Relaxed structures: BaF2

A uniaxial stress strained BaF2 along [110]. Positive strain is tensile. The atoms and the rest of the lattice relaxed, so that the only stress is the imposed one.

BaF2 (Fm-3m), relaxed in PBEsol (Quantum ESPRESSO):
{"group": "Fm-3m", "cell": {"a": 6.166}, "sites": [["Ba", "4a", 0, 0, 0], ["F", "8c", 0.25, 0.25, 0.25]]}

BaF2 (Fm-3m), relaxed in LDA (VASP):
{"group": "Fm-3m", "cell": {"a": 6.045}, "sites": [["Ba", "4a", 0, 0, 0], ["F", "8c", 0.25, 0.25, 0.25]]}

BaF2 (Fm-3m), relaxed in PBE (SIESTA):
{"group": "Fm-3m", "cell": {"a": 6.201}, "sites": [["Ba", "4a", 0, 0, 0], ["F", "8c", 0.25, 0.25, 0.25]]}

BaF2 (Fm-3m), -1.5% uniaxial strain along [110], relaxed in PBEsol (Quantum ESPRESSO):
{"group": "Immm", "cell": {"a": 4.294, "b": 4.38, "c": 6.197}, "sites": [["Ba", "2a", 0, 0, 0], ["F", "4j", 0, 0.5, 0.2478]]}

BaF2 (Fm-3m), -1.5% uniaxial strain along [110], relaxed in LDA (VASP):
{"group": "Immm", "cell": {"a": 4.21, "b": 4.293, "c": 6.079}, "sites": [["Ba", "2a", 0, 0, 0], ["F", "4j", 0, 0.5, 0.2475]]}

BaF2 (Fm-3m), -1.5% uniaxial strain along [110], relaxed in PBE (SIESTA):
{"group": "Immm", "cell": {"a": 4.319, "b": 4.406, "c": 6.228}, "sites": [["Ba", "2a", 0, 0, 0], ["F", "4j", 0, 0.5, 0.248]]}

BaF2 (Fm-3m), +1.5% uniaxial strain along [110], relaxed in PBEsol (Quantum ESPRESSO):
{"group": "Immm", "cell": {"a": 4.34, "b": 4.425, "c": 6.136}, "sites": [["Ba", "2a", 0, 0, 0], ["F", "4j", 0, 0.5, 0.248]]}

BaF2 (Fm-3m), +1.5% uniaxial strain along [110], relaxed in LDA (VASP):
{"group": "Immm", "cell": {"a": 4.256, "b": 4.338, "c": 6.012}, "sites": [["Ba", "2a", 0, 0, 0], ["F", "4j", 0, 0.5, 0.2477]]}

BaF2 (Fm-3m), +1.5% uniaxial strain along [110], relaxed in PBE (SIESTA):
{"group": "Immm", "cell": {"a": 4.363, "b": 4.451, "c": 6.17}, "sites": [["Ba", "2a", 0, 0, 0], ["F", "4j", 0, 0.5, 0.2479]]}

BaF2 (Fm-3m), +3% uniaxial strain along [110], relaxed in PBEsol (Quantum ESPRESSO):
{"group": "Immm", "cell": {"a": 4.321, "b": 4.491, "c": 6.108}, "sites": [["Ba", "2a", 0, 0, 0], ["F", "4j", 0, 0.5, 0.2462]]}

BaF2 (Fm-3m), +3% uniaxial strain along [110], relaxed in LDA (VASP):
{"group": "Immm", "cell": {"a": 4.238, "b": 4.402, "c": 5.981}, "sites": [["Ba", "2a", 0, 0, 0], ["F", "4j", 0, 0.5, 0.2457]]}

BaF2 (Fm-3m), +3% uniaxial strain along [110], relaxed in PBE (SIESTA):
{"group": "Immm", "cell": {"a": 4.343, "b": 4.516, "c": 6.145}, "sites": [["Ba", "2a", 0, 0, 0], ["F", "4j", 0, 0.5, 0.2462]]}

BaF2 (Fm-3m), +3% uniaxial strain along [110], other dimensions held, relaxed in PBEsol (Quantum ESPRESSO):
{"group": "Immm", "cell": {"a": 4.36, "b": 4.491, "c": 6.166}, "sites": [["Ba", "2a", 0, 0, 0], ["F", "4j", 0, 0.5, 0.2474]]}

BaF2 (Fm-3m), +3% uniaxial strain along [110], other dimensions held, relaxed in LDA (VASP):
{"group": "Immm", "cell": {"a": 4.274, "b": 4.402, "c": 6.045}, "sites": [["Ba", "2a", 0, 0, 0], ["F", "4j", 0, 0.5, 0.2469]]}

BaF2 (Fm-3m), +3% uniaxial strain along [110], other dimensions held, relaxed in PBE (SIESTA):
{"group": "Immm", "cell": {"a": 4.385, "b": 4.516, "c": 6.201}, "sites": [["Ba", "2a", 0, 0, 0], ["F", "4j", 0, 0.5, 0.2473]]}
